Pb4PtO6 (R-3c)

This crystal was built from Sr4PtO6 (R-3c) by replacing Sr by Pb.

How was it computed?
We optimised the atoms and lattice with plane-wave PBEsol in VASP, keeping the symmetry. We then ran the hybrid HSE06@PBE (GPAW) and r2SCAN (VASP) on the result. For comparison we relaxed it with the machine-learned potential SevenNet-l3i5.

Computing times, on virtual CPUs of a shared server
Method | k-points | One run
PBEsol (VASP) | 3×3×3 | not given
r2SCAN (VASP) | 3×3×3 | not given
HSE06@PBE (GPAW) | 2×2×2 | 3.4 min on 8 CPUs
SevenNet-l3i5 | n/a | 1 s on 1 CPU
One run is the wall time to compute the 22-atom cell from scratch, at fixed geometry with those k-points, plus any analysis of its bands, orbitals and charges, which differs between methods.

A machine-learned potential finds that this structure, once disturbed, distorts and gains at least 13 meV per atom. Spin-orbit coupling is left out of the properties listed below, though the crystal holds Pb and Pt.

Where are the atoms?
The crystal is trigonal, R-3c (No. 167, hexagonal axes), with a = 9.972 Å, c = 12.447 Å. Its sites are O 36f (0.1664, 0.1663, 0.0942); Pb 18e (0, 0.6069, 1/4), 6a (0, 0, 1/4); Pt 6b (0, 0, 0). Pt has 6 O at 2.03 Å.

What does the calculation predict?
Property | Method and value
Band gap (eV) | PBEsol gives 0.30, HSE06@PBE gives 1.33, r2SCAN gives 0.60
Formation energy (eV/atom) | PBEsol gives −0.929, SevenNet-l3i5 gives −0.856
Volume per atom (Å³) | PBEsol gives 16.24, SevenNet-l3i5 gives 17.87
Harmonic-mean electron mass (m_e) | PBEsol gives 0.391, r2SCAN gives 0.397
Highest TO phonon at Γ (cm⁻¹) | PBEsol gives 530, SevenNet-l3i5 gives 523

In PBEsol the gap is direct; the valence edge is mainly O p.

What is known of its stability?
At 0 K, PBEsol finds it unstable, with imaginary vibration at the zone centre (down to 44i cm⁻¹).